Relaxed structures: Bi2O2Se

One point defect at a time was put into Bi2O2Se: Se vacancy; Bi vacancy; Li interstitial. The perfect cell has 25 atoms. Its lattice was held, and the atoms relaxed.

A neutral Li interstitial in Bi2O2Se (I4/mmm), 25-atom cell, relaxed in PBE (Quantum ESPRESSO):
{"group": "I4", "cell": {"a": 8.776, "c": 12.394}, "sites": [["Bi", "2a", 0, 0, 0.6172], ["Bi", "2a", 0, 0, 0.8673], ["Bi", "8c", 0.1027, 0.6973, 0.3429], ["Bi", "8c", 0.1105, 0.6914, 0.0485], ["Li", "2a", 0, 0, 0.407], ["O", "4b", 0, 0.5, 0.4462], ["O", "8c", 0.0996, 0.2066, 0.9525], ["O", "8c", 0.0998, 0.2028, 0.4362], ["Se", "2a", 0, 0, 0.1997], ["Se", "8c", 0.0993, 0.7001, 0.6928]]}
